Cu2CdSnSeS3 (P1)

Cu2CdSnSeS3 was modelled from Cu2CdGeSe4 (I-42m) by replacing 75% of the Se by S in an ordered pattern, then rearranging the Cu and Cd atoms into a pattern of space group P1, then replacing Ge by Sn.

How was it computed?
VASP relaxed the cell in r2SCAN, with PBE PAW potentials (S, Cu, Se, Cd, Sn_d), a 500 eV cutoff, Gaussian smearing of 0.1 eV. That geometry also served for the hybrid B3PW91 (VASP). A copy was also relaxed with PBEsol (VASP).

Computing times, on virtual CPUs of a shared Intel Xeon server
Method | k-points | One run
r2SCAN (VASP) | 8×8×7 | not given
r2SCAN (GPAW) | 8×8×7 | 9.1 min on 8 CPUs
PBEsol (VASP) | 8×8×7 | not given
B3PW91 (VASP) | 3×3×3 | not given
One run is the wall time to compute the 8-atom cell from scratch, at fixed geometry with those k-points, plus any analysis of its bands, orbitals and charges, which differs between methods. Semilocal runs correct the energies, forces and stresses of B3PW91 (VASP) for a coarse k-mesh, and a single run's time leaves them out.

The formation energy's elemental references include the S8 molecule. B3PW91 is Becke's global hybrid of three parameters, with PW91 correlation.

Where are the atoms?
The crystal is triclinic (P1). Its primitive cell in extended XYZ format, in Å:
8
Lattice="-0.0199 5.5776 -0.007 5.5959 -0.0198 -0.0132 -2.7764 -2.7713 -5.6294" pbc="T T T"
Cu 0.064 2.88 -2.9
Cu -2.743 2.73 -5.553
Cd 2.74 -0.045 -2.858
Sn -0.031 0.029 -5.632
Se 4.379 1.416 -1.406
S -1.342 -1.528 -4.247
S 1.209 4.141 -1.367
S 1.338 1.551 -4.262

Cd has 3 S at 2.54 to 2.55 and 1 Se at 2.63 Å; Cu has 3 S at 2.29 to 2.31 and 1 Se at 2.45 to 2.47 Å; Sn has 3 S at 2.45 to 2.46 and 1 Se at 2.56 Å.

What does the calculation predict?
Band gap (eV): r2SCAN gives 0.21, B3PW91 gives 1.22, PBEsol gives 0.02
Formation energy (eV/atom): r2SCAN gives −0.507, PBEsol gives −0.408
Volume per atom (Å³): r2SCAN gives 22.00, PBEsol gives 21.53

The r2SCAN gap is so narrow that the bands may be crossed or inverted.

What is known of its stability?
At 0 K, the machine-learned potential SevenNet-l3i5 finds no imaginary vibration in a supercell of 64 atoms.